Relaxed structures: Al4HfZrC5

In Al4HfZrC5, one Al atom in 12 (site 1 of 4) was replaced by Zn or Sn. All runs used one cell of 33 atoms, in which the atoms and the lattice relaxed.

Zn substituting for Al (site 1 of 4) in Al4HfZrC5 (R3m), 1 in 12, relaxed in PBEsol (VASP):
33
Lattice="4.9798 -2.8754 0 4.9798 2.8754 0 0 -1.9168 13.6594" pbc="T T T"
Al 3.32 -1.917 0.897
Al 4.98 0.958 0.897
Zn 6.64 -1.917 1.014
C 1.66 -0.997 1.269
C 4.946 -0.939 1.269
C 8.333 -0.939 1.269
Al 1.66 -0.96 3.218
Al 4.978 -0.958 3.217
Al 8.301 -0.958 3.217
C 3.32 -1.917 4.12
C 6.64 -1.917 4.125
C 4.98 0.958 4.12
Zr 4.98 -2.875 5.499
Zr 3.32 0 5.499
Zr 6.64 -0.001 5.499
C 1.66 -0.959 6.856
C 4.979 -0.958 6.856
C 8.3 -0.958 6.856
Hf 3.323 -1.919 8.163
Hf 6.64 -1.913 8.163
Hf 4.977 0.957 8.163
C 4.974 -2.872 9.518
C 3.326 0.004 9.518
C 6.64 -0.007 9.518
Al 1.66 -0.958 10.388
Al 4.98 -0.958 10.449
Al 8.3 -0.958 10.449
C 1.66 -0.958 12.301
C 4.98 -0.958 12.407
C 8.3 -0.958 12.407
Al 5.012 -2.894 12.745
Al 3.288 -0.018 12.745
Al 6.64 0.038 12.746

Sn substituting for Al (site 1 of 4) in Al4HfZrC5 (R3m), 1 in 12, relaxed in PBEsol (VASP):
33
Lattice="5.0091 -2.892 -0.0002 5.0091 2.892 0.0002 0 -1.9273 13.687" pbc="T T T"
Al 3.339 -1.928 0.869
Al 5.009 0.964 0.869
Sn 6.679 -1.928 1.01
C 1.67 -1.083 1.313
C 4.906 -0.904 1.313
C 8.452 -0.904 1.313
Al 1.67 -1.018 3.287
Al 4.962 -0.936 3.287
Al 8.396 -0.936 3.287
C 6.679 -1.928 4.097
C 3.34 -1.928 4.166
C 5.009 0.964 4.166
Zr 5.013 -2.89 5.549
Zr 3.336 0.002 5.549
Zr 6.679 -0.004 5.549
C 1.67 -0.965 6.896
C 5.008 -0.963 6.897
C 8.35 -0.963 6.897
Hf 3.34 -1.928 8.182
Hf 6.679 -1.926 8.178
Hf 5.008 0.964 8.182
C 5.008 -2.891 9.579
C 3.34 0.001 9.579
C 6.679 0 9.58
Al 1.67 -0.963 10.413
Al 5.009 -0.964 10.426
Al 8.348 -0.964 10.426
C 1.67 -0.963 12.373
C 5.009 -0.963 12.395
C 8.349 -0.963 12.395
Al 4.996 -2.884 12.605
Al 3.353 0.008 12.605
Al 6.679 -0.015 12.605
